Computed properties of WRu3C4 (R3m)

This crystal was derived from WRu3Ge4 (R3; itself made from RuGe by substitution) by replacing Ge by C.

We optimised the atoms and lattice with plane-wave r2SCAN in our DFT code, keeping the symmetry. For comparison we relaxed it with the hybrid HSE06 (our DFT code) and PBEsol (our DFT code).

Computing times, on virtual CPUs of a shared AMD EPYC server
Method | k-points | One run
r2SCAN (our DFT code) | 8×8×8 | 56 s on 1 CPU
PBEsol (our DFT code) | 8×8×8 | 43 s on 1 CPU
mBEEF (VASP) | 8×8×8 | not given
r2SCAN+D3(BJ) (our DFT code) | 8×8×8 | 70 s on 2 CPUs
HSE06 (our DFT code) | 7×7×7 | 60 s on 4 CPUs
PBEsol+DMFT (w2dynamics) | 10×10×10 | not given
One run is the wall time to compute the 8-atom cell from scratch, at fixed geometry with those k-points, plus any analysis of its bands, orbitals and charges, which differs between methods. DMFT's k-points and times are for primitive cells, which can have fewer atoms, and one run covers its bands and all the iterations of its loop.

An atom moved by 1.1 Å as the cell relaxed, so its bonds may not be those that it was built with. The formation energy's elemental references include diamond-cubic C. HSE06 tends to make a metal's bands too wide and its moments too large, so a GGA is often nearer to measurement. The density of states is a broadened average over interpolated bands, and can be 20% or more from the value at the Fermi level itself.

Property | r2SCAN | HSE06 | PBEsol
Formation energy (eV/atom) | 0.431 | 0.500 | 0.512
Volume per atom (Å³) | 11.80 | 11.41 | 11.29
Bulk modulus (GPa) | n/a | 231 | 231
Density of states at E_F (states/eV per atom) | 0.44 | 0.33 | 0.45
Shear modulus (GPa) | n/a | n/a | 46
Debye temperature from elasticity (K) | n/a | n/a | 324

It has no band gap in r2SCAN, and the states at the Fermi level are mainly Ru d and W d. It has none in HSE06 either. Dynamical mean-field theory (PBEsol+DMFT in w2dynamics; U = 4.7 eV and J = 0.62 eV on Ru d) describes the paramagnet at 600 K. Such results depend on U and J. The paramagnet is a Fermi liquid. It has a mass enhancement of 1.1 and no large unscreened d moment.

At 0 K, r2SCAN finds no imaginary vibration at the zone centre, though the machine-learned potential SevenNet-l3i5 finds it unstable, with imaginary vibration at the zone centre (down to 56i cm⁻¹). In r2SCAN it is unstable against its elements.

The crystal is trigonal (R3m). Its primitive cell in fractional coordinates:
a, b, c = 4.567, 4.567, 4.567 Å; α, β, γ = 94.32°, 94.32°, 94.32°
C 0.9913 0.9913 0.9913
C 0.4873 0.9764 0.4873
C 0.9764 0.4873 0.4873
C 0.4873 0.4873 0.9764
Ru 0.2571 0.7608 0.7608
Ru 0.7608 0.7608 0.2571
Ru 0.7608 0.2571 0.7608
W 0.279 0.279 0.279